Relaxed structures: Ta2Ni

Films of Ta2Ni with (100) faces were cut to different thicknesses. Each has the bulk's composition, and bare surfaces. The in-plane lattice was held at the bulk's, and all atoms relaxed.

The (100) surface of Ta2Ni (I4/mcm), 6.2 Å film, relaxed in r2SCAN:
12
Lattice="6.1884 0 0 0 4.8422 0 0 0 18.0373" pbc="T T F"
Ta 5.112 0 6.763
Ta 1.076 2.421 6.763
Ni 3.094 1.211 7.405
Ni 3.094 3.632 7.405
Ta 1.001 0 8.461
Ta 5.187 2.421 8.461
Ta 4.095 0 9.576
Ta 2.093 2.421 9.576
Ni 0 1.211 10.632
Ni 0 3.632 10.632
Ta 2.018 0 11.275
Ta 4.17 2.421 11.275

The (100) surface of Ta2Ni (I4/mcm), 6.2 Å film, relaxed in PBEsol:
12
Lattice="6.1613 0 0 0 4.8093 0 0 0 18.0373" pbc="T T F"
Ta 5.113 0 6.781
Ta 1.049 2.405 6.781
Ni 3.081 1.202 7.401
Ni 3.081 3.607 7.401
Ta 1.001 0 8.474
Ta 5.161 2.405 8.474
Ta 4.081 0 9.563
Ta 2.08 2.405 9.563
Ni 0 1.202 10.637
Ni 0 3.607 10.637
Ta 2.032 0 11.256
Ta 4.129 2.405 11.256

The (100) surface of Ta2Ni (I4/mcm), 9.2 Å film, relaxed in r2SCAN:
18
Lattice="6.1884 0 0 0 4.8422 0 0 0 21.1179" pbc="T T F"
Ta 5.152 0 6.76
Ta 1.036 2.421 6.76
Ni 3.094 1.211 7.41
Ni 3.094 3.632 7.41
Ta 1.015 0 8.452
Ta 5.173 2.421 8.452
Ta 4.102 0 9.573
Ta 2.087 2.421 9.573
Ni 0 1.211 10.559
Ni 0 3.632 10.559
Ta 2.087 0 11.545
Ta 4.102 2.421 11.545
Ta 5.173 0 12.665
Ta 1.015 2.421 12.665
Ni 3.094 1.211 13.708
Ni 3.094 3.632 13.708
Ta 1.036 0 14.357
Ta 5.152 2.421 14.357

The (100) surface of Ta2Ni (I4/mcm), 9.2 Å film, relaxed in PBEsol:
18
Lattice="6.1613 0 0 0 4.8093 0 0 0 21.1179" pbc="T T F"
Ta 5.15 0 6.785
Ta 1.011 2.405 6.785
Ni 3.081 1.202 7.406
Ni 3.081 3.607 7.406
Ta 1.021 0 8.472
Ta 5.14 2.405 8.472
Ta 4.076 0 9.568
Ta 2.085 2.405 9.568
Ni 0 1.202 10.559
Ni 0 3.607 10.559
Ta 2.085 0 11.55
Ta 4.076 2.405 11.55
Ta 5.14 0 12.646
Ta 1.021 2.405 12.646
Ni 3.081 1.202 13.711
Ni 3.081 3.607 13.711
Ta 1.011 0 14.332
Ta 5.15 2.405 14.332

The (100) surface of Ta2Ni (I4/mcm), 12.3 Å film, relaxed in r2SCAN:
24
Lattice="6.1884 0 0 0 4.8422 0 0 0 24.1985" pbc="T T F"
Ta 5.146 0 6.747
Ta 1.042 2.421 6.747
Ni 3.094 1.211 7.406
Ni 3.094 3.632 7.406
Ta 0.998 0 8.443
Ta 5.19 2.421 8.443
Ta 4.1 0 9.565
Ta 2.089 2.421 9.565
Ni 0 1.211 10.565
Ni 0 3.632 10.565
Ta 2.103 0 11.529
Ta 4.085 2.421 11.529
Ta 5.198 0 12.669
Ta 0.991 2.421 12.669
Ni 3.094 1.211 13.633
Ni 3.094 3.632 13.633
Ta 1.006 0 14.633
Ta 5.183 2.421 14.633
Ta 4.092 0 15.755
Ta 2.096 2.421 15.755
Ni 0 1.211 16.792
Ni 0 3.632 16.792
Ta 2.052 0 17.452
Ta 4.137 2.421 17.452

The (100) surface of Ta2Ni (I4/mcm), 12.3 Å film, relaxed in PBEsol:
24
Lattice="6.1613 0 0 0 4.8093 0 0 0 24.1985" pbc="T T F"
Ta 5.145 0 6.777
Ta 1.016 2.405 6.777
Ni 3.081 1.202 7.41
Ni 3.081 3.607 7.41
Ta 1.003 0 8.469
Ta 5.158 2.405 8.469
Ta 4.069 0 9.569
Ta 2.092 2.405 9.569
Ni 0 1.202 10.571
Ni 0 3.607 10.571
Ta 2.095 0 11.536
Ta 4.066 2.405 11.536
Ta 5.176 0 12.663
Ta 0.986 2.405 12.663
Ni 3.081 1.202 13.628
Ni 3.081 3.607 13.628
Ta 0.989 0 14.629
Ta 5.173 2.405 14.629
Ta 4.084 0 15.73
Ta 2.078 2.405 15.73
Ni 0 1.202 16.788
Ni 0 3.607 16.788
Ta 2.065 0 17.421
Ta 4.097 2.405 17.421
